Monoclinic Li2In2TeSe3 from first principles

This crystal was built from AgInTe2 (I-42d) by replacing 75% of the Te by Se in an ordered pattern, then replacing Ag by Li.

r2SCAN: meta-GGA DFT (our DFT code), gave the structure
HSE06: hybrid DFT (our DFT code), relaxed for itself
PBEsol: plane-wave DFT (our DFT code), relaxed for itself

Computing times, on virtual CPUs of a shared AMD EPYC server
Method | k-points | One run
r2SCAN (our DFT code) | 6×6×6 | 3.3 min on 1 CPU
PBEsol (our DFT code) | 6×6×6 | 94 s on 1 CPU
LAK (VASP) | 6×6×6 | not given
SCAN+rVV10 (VASP) | 6×6×6 | not given
HSE06 (our DFT code) | 3×3×3 | 2.2 min on 1 CPU
B1WC (VASP) | 3×3×3 | not given
One run is the wall time to compute the 8-atom cell from scratch, at fixed geometry with those k-points, plus any analysis of its bands, orbitals and charges, which differs between methods. Semilocal runs correct the energies, forces and stresses of HSE06 (our DFT code) for a coarse k-mesh, and a single run's time leaves them out.

Spin-orbit coupling is left out of the properties listed below, though the crystal holds Te. The HSE06 k-mesh is coarse, which can put its gap about 0.05 eV off.

The crystal is monoclinic (C2). Its primitive cell in fractional coordinates:
a, b, c = 7.412, 7.338, 7.412 Å; α, β, γ = 130.52°, 131.67°, 71.87°
Li 0.755 0.22 0.4966
Li 0.0265 0.03 0.035
In 0.2374 0.7557 0.496
In 0.4903 0.4943 0.9817
Te 0.6411 0.625 0.5161
Se 0.369 0.8735 0.992
Se 0.1121 0.125 0.4871
Se 0.8685 0.3765 0.9955

Li has 3 Se at 2.56 to 2.58 and 1 Te at 2.76 Å; In has 3 Se at 2.61 to 2.62 and 1 Te at 2.77 Å.

Property | Method and value
Band gap (eV) | r2SCAN gives 1.95, HSE06 gives 2.38, PBEsol gives 1.45
Formation energy (eV/atom) | r2SCAN gives −0.977, HSE06 gives −0.944, PBEsol gives −0.770
Volume per atom (Å³) | r2SCAN gives 27.96, HSE06 gives 27.92, PBEsol gives 27.31
Bulk modulus (GPa) | PBEsol gives 31
Harmonic-mean electron mass (m_e) | r2SCAN gives 0.243, PBEsol gives 0.198
Harmonic-mean hole mass (m_e) | r2SCAN gives 0.47, PBEsol gives 0.39

In r2SCAN the gap is direct; the valence edge is mainly Se p and Te p.

At 0 K, r2SCAN finds no imaginary vibration at the zone centre.